Crystal record: Nb3WTi2C6 (C2/m)

The starting structure is that of TiNbC2 (R-3m), with 1/3 of the Ti replaced by W in one ordered arrangement.

Method
The geometry is from r2SCAN (VASP, 520 eV cutoff) under symmetry constraints. Values from PBEsol (VASP) and the machine-learned potential SevenNet-0 follow a separate relaxation.

Computing times, on virtual CPUs of a shared Intel Xeon server
Method | k-points | One run
r2SCAN (VASP) | 7×7×6 | not given
r2SCAN (GPAW) | 7×7×6 | 4 min on 8 CPUs
PBEsol (VASP) | 7×7×6 | not given
TASK (VASP) | 7×7×6 | not given
SevenNet-0 | n/a | under 1 s on 1 CPU
One run is the wall time to compute the 12-atom cell from scratch, at fixed geometry with those k-points, plus any analysis of its bands, orbitals and charges, which differs between methods.

The formation energy's elemental references include diamond-cubic C. The density of states is a broadened average over interpolated bands, and can be 20% or more from the value at the Fermi level itself.

Structure
The crystal is monoclinic (C2/m). Its primitive cell in extended XYZ format, in Å:
12
Lattice="2.7033 -4.6793 0.001 2.7033 4.6793 0.001 -1.8002 0 5.0816" pbc="T T T"
C 0.899 -1.565 1.315
C 2.708 -1.565 3.768
C 0.899 1.565 1.315
C 2.708 1.565 3.768
C 3.61 0 1.296
C -0.004 0 3.788
Ti 1.803 3.12 2.542
Ti 1.803 -3.12 2.542
Nb 2.703 -1.582 0.001
Nb 2.703 1.582 0.001
Nb 0 0 0
W 1.803 0 2.542

Properties
Formation energy (eV/atom): r2SCAN gives −0.725, PBEsol gives −0.663, SevenNet-0 gives −0.584
Volume per atom (Å³): r2SCAN gives 10.71, PBEsol gives 10.48, SevenNet-0 gives 10.86
Bulk modulus (GPa): SevenNet-0 gives 283
Density of states within 0.4 eV of E_F (states/eV per atom): r2SCAN gives 0.33, PBEsol gives 0.35

It has no band gap in r2SCAN, and the states at the Fermi level are mainly Nb d and Ti d.

Stability
At 0 K, SevenNet-0 finds no imaginary vibration at the zone centre.